Computed properties of ScAl3B2N6 (Cm)

ScAl3B2N6 was modelled from GaAl3B2N6 (Cm; itself made from BN by substitution) by replacing Ga by Y, then replacing Y by Sc.

PBEsol: plane-wave DFT (GPAW), gave the structure
PET-MAD-S 1.6: machine-learned potential, relaxed for itself
r2SCAN: meta-GGA DFT (VASP), relaxed for itself
LDA: plane-wave DFT (VASP), at the PBEsol geometry

Computing times, on virtual CPUs of a shared server
Method | k-points | One run
PBEsol (GPAW) | 12×12×12 | 29 min on 8 CPUs
LDA (VASP) | 12×12×12 | not given
r2SCAN (VASP) | 12×12×12 | not given
PET-MAD-S 1.6 | n/a | under 1 s on 1 CPU
One run is the wall time to compute the 12-atom cell from scratch, at fixed geometry with those k-points, plus any analysis of its bands, orbitals and charges, which differs between methods.

A machine-learned potential finds that this structure, once disturbed, distorts and gains at least 92 meV per atom.

Band gap (eV): r2SCAN gives 1.88, LDA gives 1.47
Formation energy (eV/atom): PBEsol gives −0.987, PET-MAD-S 1.6 gives −1.117
Volume per atom (Å³): PBEsol gives 10.13, PET-MAD-S 1.6 gives 10.21, r2SCAN gives 10.22
Harmonic-mean electron mass (m_e): LDA gives 1.989

At 0 K, PET-MAD-S 1.6 finds it unstable, with imaginary vibration at the zone centre (down to 60i cm⁻¹).

The crystal is monoclinic (Cm). Its primitive cell in POSCAR format:
ScAl3B2N6
1.0
0 -2.7996 0
-8.0751 1.3998 0.3043
-2.5959 1.3998 -5.2779
B N Al Sc
2 6 3 1
Direct
0.9991 0.9516 0.0466
0.3798 0.2878 0.4719
0.921 0.7672 0.0748
0.2637 0.1418 0.3855
0.1914 0.4519 0.9308
0.6876 0.7518 0.6233
0.5489 0.044 0.0537
0.9247 0.3598 0.4897
0.7015 0.9884 0.4145
0.305 0.6892 0.9208
0.6788 0.2972 0.0605
0.0653 0.6027 0.5278

Sc has 4 N at 2.06 to 2.18 Å; B has 3 N at 1.43 to 1.60 Å.